Relaxed structures: HfZrTa2Ge2

In HfZrTa2Ge2, one Ta atom in 10 was replaced by V, Nb or W. All runs used one cell of 30 atoms, in which the atoms and the lattice relaxed.

HfZrTa2Ge2 (I4mm), relaxed in HSE06:
{"group": "I4mm", "cell": {"a": 3.862, "c": 14.806}, "sites": [["Ge", "2a", 0, 0, 0.5423], ["Ge", "2a", 0, 0, 0.8111], ["Hf", "2a", 0, 0, 0.0001], ["Ta", "4b", 0, 0.5, 0.1765], ["Zr", "2a", 0, 0, 0.3537]]}

V substituting for Ta in HfZrTa2Ge2 (I4mm), 1 in 10, relaxed in r2SCAN:
30
Lattice="-7.6595 3.862 0 3.8298 7.7241 0 1.9148 -5.793 -7.3972" pbc="T T T"
Hf -1.905 -1.911 -7.389
Hf 1.907 -1.935 -7.396
Hf -1.915 1.931 -7.378
Hf 1.923 1.935 -7.396
Hf -1.924 5.773 -7.389
Ge 0 -3.862 -6.779
Ge -3.841 0.002 -6.771
Ge 0.032 0.01 -6.762
Ge 3.797 -0.01 -6.762
Ge 0.011 3.86 -6.771
Ta 0.064 -1.879 -4.789
Ta -5.778 -0.045 -4.789
Ta -1.917 0.039 -4.789
V 1.915 0 -4.79
Ta 0.091 1.911 -4.788
Ta 3.766 1.879 -4.789
Ta -3.921 1.951 -4.788
Ta -1.913 3.823 -4.789
Ta 1.949 3.907 -4.789
Ta 0 5.793 -4.789
Ge 0.03 0.01 -2.805
Ge -3.86 3.852 -2.805
Ge 0.011 3.86 -2.796
Ge -3.83 7.724 -2.788
Ge -0.011 7.726 -2.796
Zr -5.752 1.927 -2.16
Zr -1.915 1.931 -2.176
Zr 1.922 1.935 -2.16
Zr -1.923 5.775 -2.165
Zr 1.923 5.811 -2.165

V substituting for Ta in HfZrTa2Ge2 (I4mm), 1 in 10, relaxed in PBEsol:
30
Lattice="-7.5928 3.838 0 3.7966 7.6764 0 1.8981 -5.7572 -7.35" pbc="T T T"
Hf -1.888 -1.898 -7.347
Hf -1.898 1.919 -7.335
Hf -1.908 5.736 -7.347
Ge 0 -3.838 -6.74
Ge -3.809 0.002 -6.731
Ge 0.036 0.011 -6.721
Ge 3.761 -0.011 -6.721
Ge 0.012 3.837 -6.731
Ta 0.064 -1.867 -4.757
Ta -5.73 -0.045 -4.757
Ta -1.901 0.039 -4.758
V 1.898 0 -4.758
Ta -3.886 1.939 -4.757
Ta 0.09 1.899 -4.757
Ta 3.732 1.867 -4.757
Ta -1.896 3.799 -4.758
Ta 1.934 3.883 -4.757
Ta 0 5.757 -4.757
Ge 0.033 0.01 -2.784
Ge -3.83 3.828 -2.784
Ge 0.011 3.836 -2.775
Ge -3.796 7.676 -2.764
Ge -0.011 7.678 -2.775
Zr -1.898 1.919 -2.161
Zr -5.702 1.914 -2.142
Zr 1.905 1.924 -2.142
Zr -1.907 5.739 -2.149
Zr 1.907 5.776 -2.149
Hf -0.008 3.833 -0.006
Hf 0.008 7.682 -0.006

V substituting for Ta in HfZrTa2Ge2 (I4mm), 1 in 10, relaxed in HSE06:
30
Lattice="-7.668 3.856 0 3.8338 7.7115 0 1.9171 -5.7837 -7.3924" pbc="T T T"
Hf -1.908 -1.909 -7.391
Hf -1.917 1.928 -7.38
Hf -1.926 5.764 -7.391
Ge 0 -3.856 -6.768
Ge -3.844 0.003 -6.759
Ge 0.033 0.011 -6.753
Ge 3.801 -0.011 -6.753
Ge 0.01 3.853 -6.759
Ta 0.072 -1.873 -4.783
Ta -5.785 -0.047 -4.784
Ta -1.913 0.04 -4.784
V 1.917 0 -4.784
Ta -3.936 1.948 -4.783
Ta 0.102 1.908 -4.783
Ta 3.762 1.873 -4.783
Ta -1.921 3.816 -4.784
Ta 1.951 3.903 -4.784
Ta 0 5.784 -4.784
Ge 0.032 0.01 -2.807
Ge -3.866 3.846 -2.807
Ge 0.01 3.853 -2.801
Ge -3.834 7.712 -2.791
Ge -0.01 7.715 -2.801
Zr -5.759 1.923 -2.156
Zr -1.917 1.928 -2.174
Zr 1.925 1.933 -2.156
Zr -1.925 5.766 -2.163
Zr 1.925 5.801 -2.163
Hf -0.008 3.851 -0.007
Hf 0.008 7.717 -0.007

Nb substituting for Ta in HfZrTa2Ge2 (I4mm), 1 in 10, relaxed in r2SCAN:
30
Lattice="-7.7363 3.8564 0 3.8681 7.7126 0 1.9341 -5.7845 -7.4117" pbc="T T T"
Hf -1.935 -1.929 -7.403
Hf 1.933 -1.93 -7.405
Hf -1.934 1.928 -7.405
Hf 1.935 1.93 -7.405
Hf -1.934 5.785 -7.403
Ge 0 -3.856 -6.79
Ge -3.868 0.001 -6.791
Ge -0.002 0 -6.794
Ge 3.871 0 -6.794
Ge 0 3.856 -6.791
Ta 0.001 -1.926 -4.798
Ta -5.802 0.003 -4.798
Ta -1.932 0.001 -4.798
Nb 1.934 0 -4.798
Ta -3.87 1.928 -4.798
Ta 0.002 1.928 -4.798
Ta 3.867 1.926 -4.798
Ta -1.936 3.856 -4.798
Ta 1.933 3.854 -4.798
Ta 0 5.785 -4.798
Ge -0.003 0 -2.79
Ge -3.865 3.856 -2.79
Ge 0 3.856 -2.795
Ge -3.868 7.713 -2.795
Ge 0 7.713 -2.795
Zr -5.803 1.927 -2.17
Zr -1.934 1.928 -2.169
Zr 1.935 1.929 -2.17
Zr -1.933 5.786 -2.171
Zr 1.933 5.783 -2.171

Nb substituting for Ta in HfZrTa2Ge2 (I4mm), 1 in 10, relaxed in PBEsol:
30
Lattice="-7.6707 3.8316 0 3.8353 7.6631 0 1.9177 -5.7474 -7.3627" pbc="T T T"
Hf -1.918 -1.916 -7.359
Hf -1.918 1.916 -7.361
Hf -1.917 5.748 -7.359
Ge -0.001 0.001 -6.752
Ge 3.836 -0.001 -6.752
Ge 0 -3.832 -6.749
Ge -3.835 0.001 -6.749
Ge 0 3.831 -6.749
Ta 0.003 -1.913 -4.766
Ta -5.753 0.002 -4.766
Ta -1.915 0.001 -4.765
Nb 1.918 0 -4.765
Ta -3.839 1.916 -4.766
Ta 0.004 1.915 -4.766
Ta 3.833 1.913 -4.766
Ta -1.92 3.831 -4.765
Ta 1.918 3.83 -4.766
Ta 0 5.747 -4.766
Ge -0.001 0 -2.769
Ge -3.834 3.831 -2.769
Ge 0 3.831 -2.773
Ge -3.835 7.663 -2.773
Ge 0 7.664 -2.773
Zr -5.754 1.915 -2.152
Zr -1.918 1.916 -2.152
Zr 1.918 1.917 -2.152
Zr -1.917 5.748 -2.154
Zr 1.917 5.747 -2.154
Hf -0.001 3.83 0.001
Hf 0.001 7.665 0.001

Nb substituting for Ta in HfZrTa2Ge2 (I4mm), 1 in 10, relaxed in HSE06:
30
Lattice="-7.7411 3.8508 0 3.8707 7.7018 0 1.9352 -5.7763 -7.4047" pbc="T T T"
Hf -1.935 -1.926 -7.402
Hf -1.935 5.777 -7.402
Ge 0 -3.851 -6.778
Ge -3.87 0.001 -6.778
Ge -0.001 0.001 -6.781
Ge 3.872 -0.001 -6.781
Ge 0 3.85 -6.778
Ta 0.004 -1.921 -4.792
Ta -5.806 0.001 -4.792
Ta -1.933 0.002 -4.791
Nb 1.935 0 -4.791
Ta -3.877 1.926 -4.792
Ta 0.007 1.925 -4.792
Ta 3.867 1.922 -4.792
Ta -1.938 3.849 -4.791
Ta 1.936 3.85 -4.792
Ta 0 5.776 -4.792
Ge -0.001 0.001 -2.794
Ge -3.869 3.85 -2.794
Ge 0 3.85 -2.798
Ge -3.871 7.702 -2.798
Ge 0 7.702 -2.798
Zr -5.807 1.924 -2.166
Zr -1.935 1.925 -2.166
Zr 1.936 1.927 -2.166
Zr -1.935 5.777 -2.168
Zr 1.935 5.776 -2.168
Hf -0.001 3.85 0
Hf -3.871 7.702 0
Hf 0.001 7.703 0

W substituting for Ta in HfZrTa2Ge2 (I4mm), 1 in 10, relaxed in r2SCAN:
30
Lattice="-7.7049 3.8683 0 3.8528 7.7374 0 1.9261 -5.8029 -7.3821" pbc="T T T"
Hf -1.924 -1.93 -7.369
Hf 1.921 -1.928 -7.368
Hf -1.926 1.934 -7.36
Hf 1.931 1.929 -7.368
Hf -1.929 5.798 -7.369
Ge 0 -3.869 -6.764
Ge -3.857 0.004 -6.763
Ge 0.01 0.004 -6.76
Ge 3.843 -0.004 -6.76
Ge 0.005 3.865 -6.763
Ta 0.032 -1.911 -4.778
Ta -5.789 -0.023 -4.779
Ta -1.926 0.013 -4.779
W 1.926 0 -4.78
Ta -3.898 1.941 -4.778
Ta 0.046 1.927 -4.778
Ta 3.821 1.911 -4.778
Ta -1.926 3.856 -4.779
Ta 1.936 3.892 -4.779
Ta 0 5.803 -4.779
Ge 0.009 0.004 -2.786
Ge -3.862 3.865 -2.786
Ge 0.004 3.865 -2.785
Ge -3.852 7.737 -2.783
Ge -0.004 7.741 -2.785
Zr -5.783 1.939 -2.17
Zr -1.926 1.934 -2.175
Zr 1.931 1.929 -2.17
Zr -1.928 5.799 -2.166
Zr 1.928 5.807 -2.166

W substituting for Ta in HfZrTa2Ge2 (I4mm), 1 in 10, relaxed in PBEsol:
30
Lattice="-7.6434 3.8431 0 3.822 7.6868 0 1.9107 -5.7649 -7.3359" pbc="T T T"
Hf -1.908 -1.917 -7.326
Hf 1.906 -1.917 -7.325
Hf -1.911 1.922 -7.318
Hf 1.916 1.917 -7.325
Hf -1.913 5.761 -7.326
Ge 0 -3.843 -6.727
Ge -3.826 0.003 -6.725
Ge 0.01 0.004 -6.722
Ge 3.811 -0.003 -6.722
Ge 0.004 3.84 -6.725
Ta 0.03 -1.901 -4.747
Ta -5.741 -0.021 -4.748
Ta -1.912 0.011 -4.749
W 1.911 0 -4.749
Ta -3.863 1.929 -4.748
Ta 0.041 1.914 -4.748
Ta 3.792 1.901 -4.747
Ta -1.91 3.832 -4.749
Ta 1.92 3.864 -4.748
Ta 0 5.765 -4.748
Ge 0.009 0.003 -2.764
Ge -3.831 3.84 -2.764
Ge 0.004 3.84 -2.762
Ge -3.822 7.687 -2.759
Ge -0.004 7.69 -2.762
Zr -5.737 1.926 -2.155
Zr -1.911 1.922 -2.16
Zr 1.915 1.917 -2.155
Zr -1.912 5.761 -2.151
Zr 1.913 5.769 -2.151

W substituting for Ta in HfZrTa2Ge2 (I4mm), 1 in 10, relaxed in HSE06:
30
Lattice="-7.7032 3.8658 0 3.8523 7.7329 0 1.9255 -5.7993 -7.3759" pbc="T T T"
Hf -1.923 -1.929 -7.37
Hf 1.92 -1.927 -7.369
Hf -1.926 1.933 -7.361
Hf 1.931 1.927 -7.369
Hf -1.928 5.795 -7.37
Ge 0 -3.866 -6.752
Ge -3.856 0.004 -6.75
Ge 0.005 3.862 -6.75
Ge 0.011 0.004 -6.748
Ge 3.841 -0.004 -6.748
Ta 0.034 -1.908 -4.772
Ta -5.788 -0.025 -4.773
Ta -1.925 0.013 -4.773
W 1.926 0 -4.774
Ta -3.901 1.939 -4.772
Ta 0.05 1.927 -4.772
Ta 3.818 1.909 -4.772
Ta -1.927 3.853 -4.773
Ta 1.937 3.891 -4.773
Ta 0 5.799 -4.773
Ge 0.01 0.004 -2.79
Ge -3.861 3.862 -2.79
Ge 0.005 3.863 -2.789
Ge -3.851 7.732 -2.786
Ge -0.004 7.736 -2.789
Zr -5.782 1.938 -2.166
Zr -1.926 1.933 -2.172
Zr 1.931 1.928 -2.166
Zr -1.927 5.795 -2.162
Zr 1.928 5.804 -2.162
